Crystal record: NbMoWPt2Si6 (P1)

NbMoWPt2Si6 was built from NbMo2Pt2Al6 (Cm; itself made from Mo3Al8 by substitution) by replacing Al by Si, then replacing 50% of the Mo by W in an ordered pattern, then rearranging the W and Mo atoms into a pattern of space group P1.

Our DFT code relaxed the cell in r2SCAN, with our DFT code's soft PAW datasets, plane waves to 500 eV, Gaussian smearing of 0.1 eV. That geometry also served for the hybrid HSE06 (our DFT code).

Computing times, on virtual CPUs of a shared AMD EPYC server
Method | k-points | One run
r2SCAN (our DFT code) | 7×5×3 | 2.8 min on 2 CPUs
r2SCAN (VASP) | 7×5×3 | not given
r2SCAN+SOC (our DFT code) | 7×5×3 | 2.6 min on 6 CPUs
HSE06 (our DFT code) | 7×5×3 | 2.5 min on 8 CPUs
HSEsol (our DFT code) | 7×5×3 | 2.6 min on 8 CPUs
One run is the wall time to compute the 22-atom cell from scratch, at fixed geometry with those k-points, plus any analysis of its bands, orbitals and charges, which differs between methods.

HSE06 tends to make a metal's bands too wide and its moments too large, so a GGA is often nearer to measurement. The density of states is a broadened average over interpolated bands, and can be 20% or more from the value at the Fermi level itself. The k-mesh alone can make changes of about 3% in the density of states, so its trend here is hardly resolved. A review of the runs doubts the density of states, as the average over energy may be far from the value at the Fermi level itself, and can even change the other way.

The crystal is triclinic (P1). Its primitive cell in POSCAR format:
NbMoWPt2Si6
1.0
-4.4151 1.6609 0.2086
0.0009 6.6465 -0.002
-2.2271 -1.6587 -10.735
Si Nb W Mo Pt
12 2 2 2 4
Direct
0.522 0.3472 0.9161
0.5216 0.8491 0.9142
0.3307 0.6888 0.0858
0.3305 0.1884 0.0866
0.6998 0.8747 0.1971
0.7021 0.3729 0.1968
0.8199 0.9891 0.7746
0.8115 0.4908 0.7757
0.2582 0.0729 0.5496
0.2581 0.5731 0.549
0.9208 0.8809 0.4448
0.9202 0.382 0.4449
0.9291 0.0176 0.002
0.9291 0.5184 0.0026
0.6772 0.2355 0.6198
0.5052 0.7222 0.3909
0.6787 0.7359 0.6204
0.5059 0.2214 0.3921
0.2242 0.1405 0.7735
0.2202 0.6352 0.772
0.1163 0.0319 0.2458
0.1188 0.5315 0.246

Formation energy (eV/atom): r2SCAN gives −0.282
Volume per atom (Å³): r2SCAN gives 14.46
Density of states within 0.4 eV of E_F (states/eV per atom): r2SCAN gives 0.44, HSE06 gives 0.35

It has no band gap in r2SCAN. It has none in HSE06 or HSEsol either.

At 0 K, the machine-learned potential PET-MAD-S 1.6 finds no imaginary vibration in a supercell of 44 atoms. In r2SCAN another ordering, of space group P1, lies 2 meV/atom lower.